VMnFeGe (F-43m)

VMnFeGe was derived from TaMnFeSn (F-43m) by replacing Ta by V, then replacing Sn by Ge.

Our DFT code relaxed the cell in r2SCAN, with our DFT code's soft PAW datasets, plane waves to 500 eV, Gaussian smearing of 0.1 eV. That geometry also served for PBEsol+SOC (VASP). A copy was also relaxed with PBEsol (our DFT code) and the machine-learned potential PET-OMat-S.

Computing times, on virtual CPUs of a shared AMD EPYC server
Method | k-points | One run
r2SCAN (our DFT code) | 11×11×11 | 31 s on 1 CPU
r2SCAN (GPAW) | 11×11×11 | not given
PBEsol (our DFT code) | 11×11×11 | 22 s on 1 CPU
PBEsol+SOC (VASP) | 11×11×11 | not given
TPSS (VASP) | 11×11×11 | not given
HSE06 (our DFT code) | 9×9×9 | 60 s on 4 CPUs
HSE06 (VASP) | 10×10×10 | not given
RPA@PBEsol (VASP) | n/a | not given
PET-OMat-S | n/a | under 1 s on 1 CPU
PBEsol+DMFT (w2dynamics) | 18×18×18 | not given
One run is the wall time to compute the 4-atom cell from scratch, at fixed geometry with those k-points, plus any analysis of its bands, orbitals and charges, which differs between methods. HSE06 (VASP) takes its exact exchange from every second k-point along each axis. The RPA's time for a cell covers about twenty starts of its program, on the primitive cell and several k-meshes, which count as one run. DMFT's k-points and times are for primitive cells, which can have fewer atoms, and one run covers its bands and all the iterations of its loop.

The properties listed below are for a state with no moment on Fe or Mn. The formation energy's elemental references include antiferromagnetic fcc Mn. The density of states is a broadened average over interpolated bands, and can be 20% or more from the value at the Fermi level itself.

The crystal is cubic (F-43m). Its primitive cell in JSON:
{"lattice_angstrom": [[0.0, 2.837, 2.837], [2.837, 0.0, 2.837], [2.837, 2.837, 0.0]], "species": ["Mn", "Fe", "Ge", "V"], "fractional": [[0.75, 0.75, 0.75], [0.25, 0.25, 0.25], [0.5, 0.5, 0.5], [0.0, 0.0, 0.0]]}

Formation energy (eV/atom): r2SCAN gives −0.143, PBEsol gives −0.382, PET-OMat-S gives −0.315
Volume per atom (Å³): r2SCAN gives 11.42, PBEsol gives 11.30, PET-OMat-S gives 11.70
Bulk modulus (GPa): PBEsol gives 259, PET-OMat-S gives 227
Density of states at E_F (states/eV per atom): r2SCAN gives 0.09, PBEsol gives 0.25, PBEsol+SOC gives 0.25
Shear modulus (GPa): PBEsol gives 131, PET-OMat-S gives 120
Debye temperature from elasticity (K): PBEsol gives 576, PET-OMat-S gives 555

It has no band gap in r2SCAN, and the states at the Fermi level are mainly Mn d, V d and Fe d. The hybrid HSE06 in our DFT code disagrees on the formation energy, giving 0.236 eV/atom. Dynamical mean-field theory (PBEsol+DMFT in w2dynamics; U = 6.6 eV and J = 0.82 eV on Fe d; U = 6 eV and J = 0.76 eV on Mn d; U = 4.9 eV and J = 0.64 eV on V d) describes the paramagnet at 600 K. Such results depend on U and J. The paramagnet is a Fermi liquid. It has a mass enhancement of 1.3 and no large unscreened d moment.

At 0 K, r2SCAN finds no imaginary vibration at the zone centre. The RPA's numerical error is about 5 meV per atom in a crystal with a clear gap and 15 in one without (40 in a magnetic metal), or at times three times that, so it doesn't resolve smaller differences. Its formation energies count from magnetic elements whose own energies can be 0.1 to 0.2 eV per atom off. In RPA@PBEsol (VASP), at the r2SCAN geometry and so with some strain energy, this crystal's formation energy from the elements is −0.291 eV/atom.